Crystal record: Au7Ni2Sn2Sb (P-3m1)

Au7Ni2Sn2Sb was built from Cu7Ni2Sn2Sb (P-3m1; itself made from Cu3Sn by substitution) by replacing Cu by Au.

Method
VASP relaxed the cell in PBEsol, with PBE PAW potentials (Ni, Sn_d, Sb, Au), a 500 eV cutoff, Gaussian smearing of 0.1 eV.

Computing times, on virtual CPUs of a shared Intel Xeon server
Method | k-points | One run
PBEsol (VASP) | 9×9×3 | 1.8 min on 6 CPUs
One run is the wall time to compute the 12-atom cell from scratch, at fixed geometry with those k-points, plus any analysis of its bands, orbitals and charges, which differs between methods.

An atom moved by 1.2 Å as the cell relaxed, so its bonds may not be those that it was built with. The cell's proportions changed by 43% as it relaxed. The properties listed below are for a state with no moment on Ni. The density of states is a broadened average over interpolated bands, and can be 20% or more from the value at the Fermi level itself.

Structure
The crystal is trigonal (P-3m1). Its primitive cell in fractional coordinates:
a, b, c = 4.207, 4.207, 14.84 Å; α, β, γ = 90°, 90°, 120°
Ni 0 0 0.3323
Ni 0 0 0.6677
Au 0 0 0
Au 0.6667 0.3333 0.0831
Au 0.3333 0.6667 0.9169
Au 0.6667 0.3333 0.2803
Au 0.3333 0.6667 0.3952
Au 0.3333 0.6667 0.7197
Au 0.6667 0.3333 0.6048
Sn 0.6667 0.3333 0.82
Sn 0.3333 0.6667 0.18
Sb 0 0 0.5

Properties
Property | PBEsol
Formation energy (eV/atom) | 0.024
Volume per atom (Å³) | 18.96
Density of states within 0.4 eV of E_F (states/eV per atom) | 0.55

It has no band gap in PBEsol, and the states at the Fermi level are mainly Ni d and Au d.

Stability
In PBEsol it is unstable against its elements.